Relaxed structures: Ti5Te4

The amount of Co in Ti5Te4 was varied, by putting it in place of one Ti atom (12-fold site) in cells of 27, 18 and 9 atoms. In each cell the atoms and the lattice relaxed.

Co substituting for Ti (12-fold site) in Ti5Te4 (I4/m), 6.67% Co, spin-polarized, relaxed in PBEsol:
{"group": "I4/m", "cell": {"a": 9.982, "c": 11.107}, "sites": [["Co", "2a", 0, 0, 0], ["Te", "8h", 0.0567, 0.2784, 0], ["Te", "16i", 0.0591, 0.2823, 0.3339], ["Ti", "4e", 0, 0, 0.3418], ["Ti", "8h", 0.1245, 0.8106, 0.5], ["Ti", "16i", 0.1187, 0.8184, 0.1673]]}

Co substituting for Ti (12-fold site) in Ti5Te4 (I4/m), 10% Co, spin-polarized, relaxed in PBEsol (doubtful: the cells may differ in a second way, such as a distortion that only some of them made, so their differences needn't come from the stated change):
18
Lattice="0.0027 0.0025 7.4185 -4.9782 -4.9866 -1.8581 4.9744 -4.9816 1.8548" pbc="T T T"
Te -0.644 -7.123 0.035
Ti -3.204 -6.123 0.01
Ti 1.138 -8.173 1.816
Te 2.155 -5.601 1.879
Te -2.21 -4.351 1.885
Ti -1.16 -1.79 1.893
Te -0.605 -7.18 3.723
Ti -3.157 -6.152 3.742
Ti 3.17 -3.84 3.707
Te 0.604 -2.798 3.74
Ti 1.147 -8.12 5.646
Te 2.154 -5.56 5.596
Te -2.157 -4.395 5.578
Ti -1.214 -1.845 5.579
Ti 4.958 -4.979 5.683
Te 0.571 -2.786 7.442
Ti 3.124 -3.785 7.475
Co 4.959 -4.979 9.019

Co substituting for Ti (12-fold site) in Ti5Te4 (I4/m), 20% Co, spin-polarized, relaxed in PBEsol:
{"group": "I4/m", "cell": {"a": 9.724, "c": 3.847}, "sites": [["Co", "2a", 0, 0, 0], ["Te", "8h", 0.0636, 0.7205, 0], ["Ti", "8h", 0.1079, 0.175, 0.5]]}
